Relaxed structures: La2NiAl8

Shear strain was applied to La2NiAl8 between [001] and [110]. The strain is the decrease of the right angle between them, in hundredths of a radian. Indices refer to the conventional cell of the ordered crystal (P4/mmm). Only the atoms relaxed in the strained cells.

La2NiAl8 (P4/mmm), +1.12% shear strain between [001] and [110], relaxed in PBE (Quantum ESPRESSO):
{"group": "C2/m", "cell": {"a": 6.176, "b": 6.176, "c": 11.519, "beta": 90.64}, "sites": [["Al", "4f", 0.25, 0.25, 0.5], ["Al", "4i", 0.0002, 0.5, 0.2953], ["Al", "8j", 0.2489, 0.2505, 0.1142], ["La", "4i", 0.0001, 0, 0.3051], ["Ni", "2a", 0, 0, 0]]}

La2NiAl8 (P4/mmm), +2.25% shear strain between [001] and [110], relaxed in PBE (Quantum ESPRESSO):
{"group": "C2/m", "cell": {"a": 6.177, "b": 6.176, "c": 11.52, "beta": 91.29}, "sites": [["Al", "4f", 0.25, 0.25, 0.5], ["Al", "4i", 0.0005, 0.5, 0.2953], ["Al", "8j", 0.2477, 0.2509, 0.1142], ["La", "4i", 0.0001, 0, 0.3051], ["Ni", "2a", 0, 0, 0]]}

La2NiAl8 (P4/mmm), +3.38% shear strain between [001] and [110], relaxed in PBE (Quantum ESPRESSO):
{"group": "C2/m", "cell": {"a": 6.177, "b": 6.176, "c": 11.52, "beta": 91.94}, "sites": [["Al", "4f", 0.25, 0.25, 0.5], ["Al", "4i", 0.0007, 0.5, 0.2953], ["Al", "8j", 0.2466, 0.2514, 0.1141], ["La", "4i", 0.0002, 0, 0.305], ["Ni", "2a", 0, 0, 0]]}
